SiCoGe (P-62m)

This crystal was derived from TiCoGe (P-62m) by replacing Ti by Si.

How was it computed?
VASP relaxed the cell in PBEsol, with PBE PAW potentials (Si, Co, Ge_d), a 500 eV cutoff, Gaussian smearing of 0.1 eV. A copy was also relaxed with the machine-learned potential PET-OMat-S.

Computing times, on virtual CPUs of a shared server
Method | k-points | One run
PBEsol (VASP) | 8×8×11 | 1.8 min on 2 CPUs
PET-OMat-S | n/a | under 1 s on 1 CPU
One run is the wall time to compute the 9-atom cell from scratch, at fixed geometry with those k-points, plus any analysis of its bands, orbitals and charges, which differs between methods.

A machine-learned potential finds that this structure, once disturbed, distorts and gains at least 303 meV per atom. The density of states is a broadened average over interpolated bands, and can be 20% or more from the value at the Fermi level itself. The properties listed below are for a state with no moment on Co.

Where are the atoms?
The crystal is hexagonal (P-62m). Its primitive cell in POSCAR format:
SiCoGe
1.0
6.316 0 0
-3.158 5.4698 0
0 0 3.4759
Si Co Ge
3 3 3
Direct
0.6073 0 0.5
0.3927 0.3927 0.5
0 0.6073 0.5
0.2486 0 0
0.7514 0.7514 0
0 0.2486 0
0.3333 0.6667 0
0.6667 0.3333 0
0 0 0.5

What does the calculation predict?
Property | Method and value
Formation energy (eV/atom) | PBEsol gives 0.168, PET-OMat-S gives 0.245
Volume per atom (Å³) | PBEsol gives 13.34, PET-OMat-S gives 13.86
Density of states at E_F (states/eV per atom) | PBEsol gives 0.71

It has no band gap in PBEsol, and the states at the Fermi level are mainly Co d.

What is known of its stability?
At 0 K, PET-OMat-S finds it unstable, with imaginary vibration at the zone centre (down to 114i cm⁻¹). In PBEsol it is unstable against its elements.